Relaxed structures: Hf5SiN8

Hydrostatic pressure was applied to Hf5SiN8. The atoms and the lattice relaxed at each pressure.

Hf5SiN8 (R-3m), at 5 GPa, relaxed in PBEsol (VASP):
{"group": "R-3m", "cell": {"a": 6.273, "c": 14.725}, "sites": [["Hf", "6c", 0, 0, 0.3766], ["Hf", "9d", 0, 0.5, 0.5], ["N", "6c", 0, 0, 0.243], ["N", "18h", 0.0361, 0.5181, 0.7453], ["Si", "3a", 0, 0, 0]]}

Hf5SiN8 (R-3m), at 10 GPa, relaxed in PBEsol (VASP):
{"group": "R-3m", "cell": {"a": 6.239, "c": 14.598}, "sites": [["Hf", "6c", 0, 0, 0.3773], ["Hf", "9d", 0, 0.5, 0.5], ["N", "6c", 0, 0, 0.2432], ["N", "18h", 0.0364, 0.5182, 0.7451], ["Si", "3a", 0, 0, 0]]}

Hf5SiN8 (R-3m), at 15 GPa, relaxed in PBEsol (VASP):
{"group": "R-3m", "cell": {"a": 6.208, "c": 14.477}, "sites": [["Hf", "6c", 0, 0, 0.3781], ["Hf", "9d", 0, 0.5, 0.5], ["N", "6c", 0, 0, 0.2435], ["N", "18h", 0.0367, 0.5184, 0.7448], ["Si", "3a", 0, 0, 0]]}
